Relaxed structures from a DFT study of β-Ga2O3 (C2/m) with Ce on 2.5% of the Ga sites (9.5×10²⁰ cm⁻³); periodic array of neutral dopants, site beside 6 O, at the undoped r2SCAN lattice

They can include metastable forms, forms that only their symmetry keeps from distorting, and reference structures, such as a clean host or a free molecule. Many lattices were held, and may come from another functional.

A doped cell (1 Ce, 39 Ga and 60 O atoms, net moment 0.8 μB), relaxed in r2SCAN on the undoped crystal's lattice:
100
Lattice="4.7396 7.5993 5.6432 -4.7396 7.5993 -5.6432 -2.7772 0 11.2817" pbc="T T T"
Ga -4.047 7.595 -3.98
O -3.578 7.591 -2.213
Ga -3.931 6.079 -1.056
Ga -3.922 9.126 -1.059
O -2.026 3.013 -0.368
O -2.021 6.079 -0.368
O -2.026 9.146 -0.368
O -2.062 12.161 -0.31
O -4.038 7.635 0.31
Ga -2.184 4.55 1.011
Ga -2.184 7.609 1.011
Ga -2.228 10.637 1.061
O -0.304 13.679 1.32
O -0.316 1.512 1.394
O -0.312 4.529 1.379
O -0.312 7.63 1.379
O -0.316 10.647 1.394
Ga 0.62 6.079 1.649
Ga 0.711 3.021 1.665
Ga -5.248 7.671 1.704
Ga 0.711 9.138 1.665
Ga 0.693 12.163 1.664
O -2.601 3.05 2.201
O -2.58 6.079 2.174
O -2.601 9.108 2.201
O -2.584 12.159 2.215
O 1.127 3.036 3.447
O 1.204 6.079 3.404
O 1.127 9.123 3.447
O 1.162 12.167 3.43
O -4.899 7.618 3.489
Ga -2.086 3.048 3.968
Ga -2.118 6.079 3.955
Ga -2.086 9.111 3.968
Ga -2.095 12.136 3.977
O -1.1 4.576 4.246
O -1.1 7.583 4.246
O -1.092 1.532 4.268
O -1.092 10.627 4.268
O -1.124 13.679 4.284
Ga 0.803 4.563 4.588
Ga -5.333 6.079 4.59
Ga 0.803 7.596 4.588
Ga -5.298 9.134 4.614
Ga 0.818 10.632 4.585
O -3.444 12.007 5.244
O -3.405 3.073 5.298
O -3.427 6.079 5.287
O 2.678 7.597 5.334
O -3.405 9.086 5.298
O 0.636 3.045 5.997
O 0.64 6.079 5.978
O -5.509 7.573 5.979
O 0.636 9.114 5.997
O 0.701 12.123 5.953
Ga -3.59 4.597 6.674
Ga 2.511 6.079 6.715
Ga -3.59 7.562 6.674
Ga 2.512 9.121 6.704
Ga -3.584 10.539 6.684
O -1.663 1.493 7.045
O -1.68 4.573 7.012
O -1.68 7.586 7.012
O -1.663 10.666 7.045
O -1.329 13.679 7.051
Ga -0.698 3.047 7.299
Ga -0.67 6.079 7.309
Ga -0.698 9.112 7.299
Ga -0.508 12.088 7.348
O -3.961 3.117 7.837
O -3.971 6.079 7.842
O -3.961 9.042 7.837
O 2.156 7.599 7.858
O -4.095 11.82 8.025
O -0.222 3.029 9.066
O -0.177 6.079 9.08
O -0.222 9.13 9.066
O -0.16 12.14 9.133
Ga -3.479 3.047 9.602
Ga -3.468 6.079 9.605
Ga 2.645 7.622 9.62
Ga -3.479 9.112 9.602
Ga -3.488 12.076 9.733
O -2.534 13.679 9.708
O -2.482 4.557 9.884
O -2.482 7.602 9.884
O -2.452 1.56 9.963
O -2.452 10.598 9.963
Ga -0.584 4.547 10.217
Ga -0.584 7.612 10.217
Ga -0.558 10.624 10.257
O 1.295 7.751 10.887
O -0.746 3.013 11.638
O -0.897 6.079 11.56
O -0.746 9.146 11.638
O -0.77 12.185 11.623
Ga 1.156 9.219 12.327
Ce 1.21 6.079 12.592
O 0.644 7.939 13.668
Ga 1.252 7.682 15.377
